Relaxed structures: CsAuTe

The outermost plane of Cs on both faces of a (001) film of CsAuTe was replaced by Na, K or Rb. The film has 12 atoms in its cell. They relaxed, at the in-plane lattice that an earlier step gave it.

A (001) film of CsAuTe, about 14 Å thick, relaxed in PBEsol:
12
Lattice="5.8876 0 0 0 5.3928 0 0 0 24.5831" pbc="T T F"
Te 4.416 2.696 6.503
Cs 1.472 0 6.562
Au 2.946 2.696 8.663
Au 5.885 2.696 8.663
Cs 4.416 0 10.747
Te 1.472 2.696 10.821
Cs 1.472 0 13.836
Te 4.416 2.696 13.763
Au 0.002 2.696 15.921
Au 2.941 2.696 15.921
Cs 4.416 0 18.021
Te 1.472 2.696 18.08

A (001) film of CsAuTe, about 14 Å thick, relaxed in r2SCAN:
12
Lattice="5.8876 0 0 0 5.3928 0 0 0 24.5831" pbc="T T F"
Cs 1.472 0 6.306
Te 4.416 2.696 6.322
Au 2.948 2.696 8.503
Au 5.884 2.696 8.503
Cs 4.416 0 10.708
Te 1.472 2.696 10.678
Cs 1.472 0 13.875
Te 4.416 2.696 13.905
Au 0.004 2.696 16.08
Au 2.94 2.696 16.08
Cs 4.416 0 18.277
Te 1.472 2.696 18.261

A (001) film of CsAuTe, about 14 Å thick, with Na for the outermost Cs, relaxed in PBEsol:
12
Lattice="5.8876 0 0 0 5.3928 0 0 0 24.5764" pbc="T T F"
Te 4.416 2.696 6.481
Na 1.472 0 7.363
Au 0.03 2.696 8.577
Au 2.914 2.696 8.577
Cs 4.416 0 10.764
Te 1.472 2.696 10.778
Cs 1.472 0 13.812
Te 4.416 2.696 13.799
Au 2.974 2.696 15.999
Au 5.858 2.696 15.999
Na 4.416 0 17.214
Te 1.472 2.696 18.095

A (001) film of CsAuTe, about 14 Å thick, with Na for the outermost Cs, relaxed in r2SCAN:
12
Lattice="5.8876 0 0 0 5.3928 0 0 0 24.5764" pbc="T T F"
Te 4.416 2.696 6.308
Na 1.472 0 7.126
Au 0.03 2.696 8.422
Au 2.914 2.696 8.422
Te 1.472 2.696 10.643
Cs 4.416 0 10.72
Cs 1.472 0 13.857
Te 4.416 2.696 13.934
Au 2.974 2.696 16.154
Au 5.858 2.696 16.154
Na 4.416 0 17.45
Te 1.472 2.696 18.269

A (001) film of CsAuTe, about 14 Å thick, with K for the outermost Cs, relaxed in PBEsol:
12
Lattice="5.8876 0 0 0 5.3928 0 0 0 24.5764" pbc="T T F"
Te 4.416 2.696 6.49
K 1.472 0 6.907
Au 0.006 2.696 8.628
Au 2.937 2.696 8.628
Cs 4.416 0 10.756
Te 1.472 2.696 10.799
Cs 1.472 0 13.82
Te 4.416 2.696 13.777
Au 2.95 2.696 15.948
Au 5.881 2.696 15.948
K 4.416 0 17.669
Te 1.472 2.696 18.087

A (001) film of CsAuTe, about 14 Å thick, with K for the outermost Cs, relaxed in r2SCAN:
12
Lattice="5.8876 0 0 0 5.3928 0 0 0 24.5764" pbc="T T F"
Te 4.416 2.696 6.312
K 1.472 0 6.686
Au 0.006 2.696 8.47
Au 2.938 2.696 8.47
Cs 4.416 0 10.714
Te 1.472 2.696 10.66
Cs 1.472 0 13.862
Te 4.416 2.696 13.916
Au 2.95 2.696 16.106
Au 5.882 2.696 16.106
K 4.416 0 17.89
Te 1.472 2.696 18.265

A (001) film of CsAuTe, about 14 Å thick, with Rb for the outermost Cs, relaxed in PBEsol:
12
Lattice="5.8876 0 0 0 5.3928 0 0 0 24.5764" pbc="T T F"
Te 4.416 2.696 6.493
Rb 1.472 0 6.749
Au 0 2.696 8.644
Au 2.944 2.696 8.644
Cs 4.416 0 10.752
Te 1.472 2.696 10.806
Cs 1.472 0 13.824
Te 4.416 2.696 13.77
Au 0 2.696 15.933
Au 2.944 2.696 15.933
Rb 4.416 0 17.827
Te 1.472 2.696 18.084

A (001) film of CsAuTe, about 14 Å thick, with Rb for the outermost Cs, relaxed in r2SCAN:
12
Lattice="5.8876 0 0 0 5.3928 0 0 0 24.5764" pbc="T T F"
Te 4.416 2.696 6.313
Rb 1.472 0 6.522
Au 2.945 2.696 8.485
Au 5.886 2.696 8.485
Cs 4.416 0 10.712
Te 1.472 2.696 10.666
Cs 1.472 0 13.865
Te 4.416 2.696 13.91
Au 0.001 2.696 16.091
Au 2.942 2.696 16.091
Rb 4.416 0 18.054
Te 1.472 2.696 18.264
